Crystal record: CuAu2AsS4 (I-42m)

CuAu2AsS4 was modelled from Cu3AsSe4 (I-42m) by replacing 66.7% of the Cu by Au in an ordered pattern, then replacing Se by S.

r2SCAN: meta-GGA DFT, gave the structure
PBEsol: plane-wave DFT, relaxed for itself
r2SCAN+SOC: meta-GGA DFT, relaxed for itself

Computing times, on virtual CPUs of a shared AMD EPYC server
Method | k-points | One run
r2SCAN | 8×8×8 | 2.1 min on 1 CPU
PBEsol | 8×8×8 | 68 s on 1 CPU
r2SCAN+SOC | 8×8×8 | 2.6 min on 2 CPUs
HSE06 | 7×7×7 | 2.1 min on 8 CPUs
One run is the wall time to compute the 8-atom cell from scratch, at fixed geometry with those k-points, plus any analysis of its bands, orbitals and charges, which differs between methods.

A machine-learned potential finds that this structure, once disturbed, distorts and gains at least 22 meV per atom. The formation energy's elemental references include the S8 molecule. The density of states is a broadened average over interpolated bands, and can be 20% or more from the value at the Fermi level itself.

data_CuAu2AsS4
_symmetry_space_group_name_H-M 'I-42m'
_symmetry_Int_Tables_number 121
_cell_length_a 5.318
_cell_length_b 5.318
_cell_length_c 11.708
_cell_angle_alpha 90
_cell_angle_beta 90
_cell_angle_gamma 90
loop_
_atom_site_label
_atom_site_fract_x
_atom_site_fract_y
_atom_site_fract_z
Cu1 0 0 0
Au1 0 0.5 0.25
As1 0 0 0.5
S1 0.2476 0.2476 0.389

At 0 K, r2SCAN finds it unstable, with imaginary vibration at the zone centre (down to 60i cm⁻¹).

Property | Method and value
Formation energy (eV/atom) | r2SCAN gives −0.027, PBEsol gives −0.005, r2SCAN+SOC gives −0.022
Volume per atom (Å³) | r2SCAN gives 20.70, PBEsol gives 20.33, r2SCAN+SOC gives 20.63
Density of states at E_F (states/eV per atom) | r2SCAN gives 0.11, PBEsol gives 0.40, r2SCAN+SOC gives 0.17
Highest phonon at Γ (cm⁻¹) | r2SCAN gives 310, PBEsol gives 304

It has no band gap in r2SCAN.